In6PAs4Sb (R3)

The starting structure is that of InAs (P6_3mc), with 1/6 of the As replaced by Sb and 1/6 of the As replaced by P in one ordered arrangement.

Structure relaxed by PBE in the program Quantum ESPRESSO. Also run on that structure: the hybrid HSE06 (VASP) and mBJ (VASP). Relaxed separately: the machine-learned potential MACE-MPA-0.

Computing times, on virtual CPUs of a shared server
Method | k-points | One run
PBE (Quantum ESPRESSO) | 4×4×4 | 2.6 min on 8 CPUs
mBJ (VASP) | 4×4×4 | not given
HSE06 (VASP) | 2×2×2 | not given
MACE-MPA-0 | n/a | under 1 s on 1 CPU
One run is the wall time to compute the 12-atom cell from scratch, at fixed geometry with those k-points, plus any analysis of its bands, orbitals and charges, which differs between methods.

The formation energy's elemental references include orthorhombic P.

Property | Method and value
Band gap (eV) | PBE gives 0.00, HSE06 gives 0.30, mBJ gives 0.43
Formation energy (eV/atom) | PBE gives −0.203, MACE-MPA-0 gives −0.222
Volume per atom (Å³) | PBE gives 30.07, MACE-MPA-0 gives 30.04
Bulk modulus (GPa) | MACE-MPA-0 gives 51

It has no band gap in PBE. The tight-binding model GFN1-xTB has no result, as it failed a test of convergence.

At 0 K, MACE-MPA-0 finds no imaginary vibration at the zone centre.

The crystal is trigonal (R3). Its primitive cell in extended XYZ format, in Å:
12
Lattice="-2.1943 3.8006 -7.2113 4.3885 0 -7.2113 -2.1943 -3.8006 -7.2113" pbc="T T T"
P 0 0 -2.647
As 2.235 -1.254 -13.52
As -2.204 -1.309 -13.52
As 0 0 -9.988
As -0.032 2.563 -13.52
In 2.278 -1.131 -10.835
In 0 0 -0.001
In -2.118 -1.407 -10.835
In 0 0 -7.304
In -0.159 2.538 -10.835
In 0 0 -14.293
Sb 0 0 -17.117